Relaxed structures: La2AgCuSb4

In La2AgCuSb4, a fraction x of the Ag atoms was replaced by Hg. Every composition used one cell of 16 atoms with 2 of these sites, and the atoms and the lattice relaxed.

La2AgCuSb4 (P-4m2), relaxed in PBE (VASP):
{"group": "P-4m2", "cell": {"a": 4.449, "c": 10.538}, "sites": [["Ag", "1c", 0.5, 0.5, 0.5], ["Cu", "1d", 0, 0, 0.5], ["La", "2g", 0, 0.5, 0.2452], ["Sb", "1a", 0, 0, 0], ["Sb", "1b", 0.5, 0.5, 0], ["Sb", "2g", 0, 0.5, 0.6616]]}

La2HgCuSb4 (P-4m2), relaxed in PBE (VASP):
{"group": "P-4m2", "cell": {"a": 4.491, "c": 10.602}, "sites": [["Cu", "1d", 0, 0, 0.5], ["Hg", "1c", 0.5, 0.5, 0.5], ["La", "2g", 0, 0.5, 0.2364], ["Sb", "1a", 0, 0, 0], ["Sb", "1b", 0.5, 0.5, 0], ["Sb", "2g", 0, 0.5, 0.6726]]}
